Relaxed structures: Cs2TaOBr5

Hydrostatic pressure was applied to Cs2TaOBr5. The atoms and the lattice relaxed at each pressure.

Cs2TaOBr5 (I4mm), relaxed in SG4 (VASP):
{"group": "I4mm", "cell": {"a": 7.441, "c": 11.233}, "sites": [["Br", "2a", 0, 0, 0.4785], ["Br", "8c", 0.2421, 0.2421, 0.2499], ["Cs", "4b", 0, 0.5, 0.4997], ["O", "2a", 0, 0, 0.0738], ["Ta", "2a", 0, 0, 0.2294]]}

Cs2TaOBr5 (I4mm), at 1.5 GPa, relaxed in HSE06 (VASP):
{"group": "I4mm", "cell": {"a": 7.296, "c": 10.907}, "sites": [["Br", "2a", 0, 0, 0.4844], ["Br", "8c", 0.2464, 0.2464, 0.2502], ["Cs", "4b", 0, 0.5, 0.4994], ["O", "2a", 0, 0, 0.0689], ["Ta", "2a", 0, 0, 0.2278]]}

Cs2TaOBr5 (I4mm), at 1.5 GPa, relaxed in PBEsol (GPAW):
{"group": "I4mm", "cell": {"a": 7.144, "c": 10.632}, "sites": [["Br", "2a", 0, 0, 0.4886], ["Br", "8c", 0.2489, 0.2489, 0.7506], ["Cs", "4b", 0, 0.5, 0.4996], ["O", "2a", 0, 0, 0.0628], ["Ta", "2a", 0, 0, 0.2275]]}

Cs2TaOBr5 (I4mm), at 1.5 GPa, relaxed in r2SCAN (VASP):
{"group": "I4mm", "cell": {"a": 7.261, "c": 10.803}, "sites": [["Br", "2a", 0, 0, 0.4873], ["Br", "8c", 0.2482, 0.2482, 0.2501], ["Cs", "4b", 0, 0.5, 0.4996], ["O", "2a", 0, 0, 0.0662], ["Ta", "2a", 0, 0, 0.2275]]}

Cs2TaOBr5 (I4mm), at 1.5 GPa, relaxed in SG4 (VASP):
{"group": "I4mm", "cell": {"a": 7.176, "c": 10.707}, "sites": [["Br", "2a", 0, 0, 0.4869], ["Br", "8c", 0.2497, 0.2497, 0.2506], ["Cs", "4b", 0, 0.5, 0.4997], ["O", "2a", 0, 0, 0.0642], ["Ta", "2a", 0, 0, 0.2278]]}

Cs2TaOBr5 (I4mm), at 3 GPa, relaxed in HSE06 (VASP):
{"group": "I4mm", "cell": {"a": 7.146, "c": 10.584}, "sites": [["Br", "2a", 0, 0, 0.489], ["Br", "8c", 0.2496, 0.2496, 0.7509], ["Cs", "4b", 0, 0.5, 0.4995], ["O", "2a", 0, 0, 0.0626], ["Ta", "2a", 0, 0, 0.2265]]}

Cs2TaOBr5 (I4mm), at 3 GPa, relaxed in PBEsol (GPAW):
{"group": "I4mm", "cell": {"a": 7.02, "c": 10.352}, "sites": [["Br", "2a", 0, 0, 0.4925], ["Br", "8c", 0.2457, 0.2457, 0.7514], ["Cs", "4b", 0, 0.5, 0.4998], ["O", "2a", 0, 0, 0.0568], ["Ta", "2a", 0, 0, 0.2262]]}

Cs2TaOBr5 (I4mm), at 3 GPa, relaxed in r2SCAN (VASP):
{"group": "I4mm", "cell": {"a": 7.131, "c": 10.523}, "sites": [["Br", "2a", 0, 0, 0.491], ["Br", "8c", 0.2484, 0.2484, 0.7508], ["Cs", "4b", 0, 0.5, 0.4997], ["O", "2a", 0, 0, 0.0605], ["Ta", "2a", 0, 0, 0.2264]]}

Cs2TaOBr5 (I4mm), at 3 GPa, relaxed in SG4 (VASP):
{"group": "I4mm", "cell": {"a": 7.035, "c": 10.393}, "sites": [["Br", "2a", 0, 0, 0.4914], ["Br", "8c", 0.2465, 0.2465, 0.7514], ["Cs", "4b", 0, 0.5, 0.4999], ["O", "2a", 0, 0, 0.0576], ["Ta", "2a", 0, 0, 0.2264]]}

Cs2TaOBr5 (I4mm), at 4.5 GPa, relaxed in HSE06 (VASP):
{"group": "I4mm", "cell": {"a": 7.041, "c": 10.347}, "sites": [["Br", "2a", 0, 0, 0.4921], ["Br", "8c", 0.247, 0.247, 0.7515], ["Cs", "4b", 0, 0.5, 0.4998], ["O", "2a", 0, 0, 0.0575], ["Ta", "2a", 0, 0, 0.2254]]}

Cs2TaOBr5 (I4mm), at 4.5 GPa, relaxed in PBEsol (GPAW):
{"group": "I4mm", "cell": {"a": 6.93, "c": 10.143}, "sites": [["Br", "2a", 0, 0, 0.4951], ["Br", "8c", 0.2435, 0.2435, 0.7521], ["Cs", "4b", 0, 0.5, 0.0002], ["O", "2a", 0, 0, 0.0518], ["Ta", "2a", 0, 0, 0.225]]}

Cs2TaOBr5 (I4mm), at 4.5 GPa, relaxed in r2SCAN (VASP):
{"group": "I4mm", "cell": {"a": 7.035, "c": 10.313}, "sites": [["Br", "2a", 0, 0, 0.4936], ["Br", "8c", 0.2461, 0.2461, 0.7515], ["Cs", "4b", 0, 0.5, 0], ["O", "2a", 0, 0, 0.0558], ["Ta", "2a", 0, 0, 0.2253]]}

Cs2TaOBr5 (I4mm), at 4.5 GPa, relaxed in SG4 (VASP):
{"group": "I4mm", "cell": {"a": 6.936, "c": 10.167}, "sites": [["Br", "2a", 0, 0, 0.4944], ["Br", "8c", 0.244, 0.244, 0.7521], ["Cs", "4b", 0, 0.5, 0.0002], ["O", "2a", 0, 0, 0.0524], ["Ta", "2a", 0, 0, 0.2252]]}

Cs2TaOBr5 (I4mm), at 6 GPa, relaxed in HSE06 (VASP):
{"group": "I4mm", "cell": {"a": 6.958, "c": 10.165}, "sites": [["Br", "2a", 0, 0, 0.4943], ["Br", "8c", 0.245, 0.245, 0.7521], ["Cs", "4b", 0, 0.5, 0.0001], ["O", "2a", 0, 0, 0.0533], ["Ta", "2a", 0, 0, 0.2244]]}

Cs2TaOBr5 (I4mm), at 6 GPa, relaxed in PBEsol (GPAW):
{"group": "I4mm", "cell": {"a": 6.857, "c": 9.974}, "sites": [["Br", "2a", 0, 0, 0.4971], ["Br", "8c", 0.2418, 0.2418, 0.7528], ["Cs", "4b", 0, 0.5, 0.0005], ["O", "2a", 0, 0, 0.0475], ["Ta", "2a", 0, 0, 0.2238]]}

Cs2TaOBr5 (I4mm), at 6 GPa, relaxed in r2SCAN (VASP):
{"group": "I4mm", "cell": {"a": 6.959, "c": 10.142}, "sites": [["Br", "2a", 0, 0, 0.4955], ["Br", "8c", 0.2443, 0.2443, 0.7522], ["Cs", "4b", 0, 0.5, 0.0003], ["O", "2a", 0, 0, 0.0517], ["Ta", "2a", 0, 0, 0.2242]]}

Cs2TaOBr5 (I4mm), at 6 GPa, relaxed in SG4 (VASP):
{"group": "I4mm", "cell": {"a": 6.859, "c": 9.989}, "sites": [["Br", "2a", 0, 0, 0.4965], ["Br", "8c", 0.2422, 0.2422, 0.7528], ["Cs", "4b", 0, 0.5, 0.0006], ["O", "2a", 0, 0, 0.0479], ["Ta", "2a", 0, 0, 0.2241]]}
